Relaxed structures: Ti5WGe2Si2

Films of Ti5WGe2Si2 with (010) faces were cut to different thicknesses. Each has the bulk's composition, and bare surfaces. Indices refer to the conventional cell of the ordered crystal (Cmmm). The in-plane lattice was held at the bulk's, and all atoms relaxed.

Ti5WGe2Si2 (Cmmm), relaxed in PBEsol:
{"group": "Cmmm", "cell": {"a": 3.527, "b": 4.322, "c": 19.634}, "sites": [["Ge", "4k", 0, 0, 0.0996], ["Si", "4k", 0, 0, 0.2952], ["Ti", "2b", 0, 0.5, 0], ["Ti", "4l", 0, 0.5, 0.2], ["Ti", "4l", 0, 0.5, 0.3904], ["W", "2d", 0, 0, 0.5]]}

The (010) surface of Ti5WGe2Si2 (Cmmm), 4.4 Å film, relaxed in r2SCAN:
20
Lattice="19.7266 0 0 0 3.5645 0 0 0 15.177" pbc="T T F"
Ti 0 0 6.538
Ti 3.813 0 6.544
Ti 7.577 0 6.543
Ti 12.149 0 6.543
Ti 15.914 0 6.544
Ge 1.907 1.782 6.483
Ge 17.82 1.782 6.483
Si 5.701 1.782 6.658
Si 14.025 1.782 6.658
W 9.863 1.782 6.759
W 9.863 0 8.418
Si 5.701 0 8.519
Si 14.025 0 8.519
Ti 0 1.782 8.639
Ti 3.813 1.782 8.633
Ti 7.577 1.782 8.634
Ti 12.149 1.782 8.634
Ti 15.914 1.782 8.633
Ge 1.907 0 8.694
Ge 17.82 0 8.694

The (010) surface of Ti5WGe2Si2 (Cmmm), 4.4 Å film, relaxed in PBEsol:
20
Lattice="19.6362 0 0 0 3.5271 0 0 0 15.177" pbc="T T F"
Ti 0 0 6.546
Ti 3.809 0 6.547
Ti 15.828 0 6.547
Ge 1.905 1.764 6.494
Ge 17.731 1.764 6.494
Ti 7.569 0 6.557
Ti 12.067 0 6.557
Si 5.689 1.764 6.651
W 9.818 1.764 6.745
Si 13.947 1.764 6.651
W 9.818 0 8.432
Si 5.689 0 8.526
Si 13.947 0 8.526
Ti 0 1.764 8.631
Ti 3.809 1.764 8.63
Ti 7.569 1.764 8.62
Ti 12.067 1.764 8.62
Ti 15.828 1.764 8.63
Ge 1.905 0 8.683
Ge 17.731 0 8.683

The (010) surface of Ti5WGe2Si2 (Cmmm), 6.5 Å film, relaxed in r2SCAN:
30
Lattice="19.7266 0 0 0 3.5645 0 0 0 17.354" pbc="T T F"
Ti 0 0 6.547
Ti 7.843 0 6.486
Ti 11.884 0 6.486
Ge 1.967 1.782 6.471
Ge 17.76 1.782 6.471
Ti 3.948 0 6.573
Ti 15.779 0 6.573
W 9.863 1.782 6.589
Si 5.866 1.782 6.705
Si 13.861 1.782 6.705
Ge 1.958 0 8.677
Si 5.869 0 8.677
W 9.863 0 8.677
Si 13.858 0 8.677
Ge 17.768 0 8.677
Ti 0 1.782 8.677
Ti 3.925 1.782 8.677
Ti 7.755 1.782 8.677
Ti 11.972 1.782 8.677
Ti 15.802 1.782 8.677
Si 5.866 1.782 10.649
Si 13.861 1.782 10.649
Ti 0 0 10.807
Ti 3.948 0 10.781
Ti 15.779 0 10.781
W 9.863 1.782 10.765
Ti 7.843 0 10.869
Ti 11.884 0 10.869
Ge 1.967 1.782 10.883
Ge 17.76 1.782 10.883

The (010) surface of Ti5WGe2Si2 (Cmmm), 6.5 Å film, relaxed in PBEsol:
30
Lattice="19.6362 0 0 0 3.5271 0 0 0 17.354" pbc="T T F"
Ti 7.812 0 6.501
Ti 11.824 0 6.501
Ge 1.959 1.764 6.491
Ge 17.678 1.764 6.491
Ti 0 0 6.569
Ti 3.932 0 6.594
Ti 15.704 0 6.594
W 9.818 1.764 6.59
Si 5.845 1.764 6.716
Si 13.791 1.764 6.716
Ge 1.951 0 8.677
Si 5.848 0 8.677
W 9.818 0 8.677
Si 13.788 0 8.677
Ge 17.685 0 8.677
Ti 0 1.764 8.677
Ti 3.909 1.764 8.677
Ti 7.738 1.764 8.677
Ti 11.898 1.764 8.677
Ti 15.727 1.764 8.677
Si 5.845 1.764 10.638
Si 13.791 1.764 10.638
Ti 0 0 10.785
Ti 3.932 0 10.76
Ti 15.704 0 10.76
W 9.818 1.764 10.764
Ti 7.812 0 10.853
Ti 11.824 0 10.853
Ge 1.959 1.764 10.863
Ge 17.678 1.764 10.863

The (010) surface of Ti5WGe2Si2 (Cmmm), 8.7 Å film, relaxed in r2SCAN:
40
Lattice="19.7266 0 0 0 3.5645 0 0 0 19.531" pbc="T T F"
Ti 0 0 6.326
Ge 1.94 1.782 6.313
Ge 17.787 1.782 6.313
Ti 3.887 0 6.481
Ti 15.839 0 6.481
Ti 7.706 0 6.563
Ti 12.021 0 6.563
Si 5.776 1.782 6.745
Si 13.95 1.782 6.745
W 9.863 1.782 6.91
Ti 0 1.782 8.537
Ge 1.879 0 8.552
Ge 17.848 0 8.552
Ti 3.79 1.782 8.624
Ti 15.936 1.782 8.624
Si 5.696 0 8.659
Si 14.031 0 8.659
Ti 7.577 1.782 8.708
Ti 12.15 1.782 8.708
W 9.863 0 8.751
Ti 7.577 0 10.823
Ti 12.15 0 10.823
W 9.863 1.782 10.78
Ti 3.79 0 10.907
Ti 15.936 0 10.907
Si 5.696 1.782 10.872
Si 14.031 1.782 10.872
Ti 0 0 10.994
Ge 1.879 1.782 10.979
Ge 17.848 1.782 10.979
W 9.863 0 12.621
Si 5.776 0 12.786
Si 13.95 0 12.786
Ti 3.887 1.782 13.05
Ti 7.706 1.782 12.969
Ti 12.021 1.782 12.969
Ti 15.839 1.782 13.05
Ge 1.94 0 13.218
Ge 17.787 0 13.218
Ti 0 1.782 13.205

The (010) surface of Ti5WGe2Si2 (Cmmm), 8.7 Å film, relaxed in PBEsol:
40
Lattice="19.6362 0 0 0 3.5271 0 0 0 19.531" pbc="T T F"
Ti 0 0 6.375
Ge 1.942 1.764 6.37
Ge 17.695 1.764 6.37
Ti 3.896 0 6.513
Ti 15.74 0 6.513
Ti 7.746 0 6.575
Ti 11.89 0 6.575
Si 5.785 1.764 6.759
W 9.818 1.764 6.78
Si 13.851 1.764 6.759
Ti 0 1.764 8.545
Ge 1.887 0 8.58
Ge 17.749 0 8.58
Ti 3.805 1.764 8.627
Ti 15.831 1.764 8.627
Si 5.713 0 8.695
W 9.818 0 8.722
Si 13.923 0 8.695
Ti 7.608 1.764 8.697
Ti 12.028 1.764 8.697
Ti 7.608 0 10.834
Ti 12.028 0 10.834
Si 5.713 1.764 10.836
W 9.818 1.764 10.809
Si 13.923 1.764 10.836
Ti 3.805 0 10.904
Ti 15.831 0 10.904
Ti 0 0 10.986
Ge 1.887 1.764 10.951
Ge 17.749 1.764 10.951
Si 5.785 0 12.772
W 9.818 0 12.751
Si 13.851 0 12.772
Ti 3.896 1.764 13.018
Ti 7.746 1.764 12.956
Ti 11.89 1.764 12.956
Ti 15.74 1.764 13.018
Ge 1.942 0 13.161
Ge 17.695 0 13.161
Ti 0 1.764 13.156
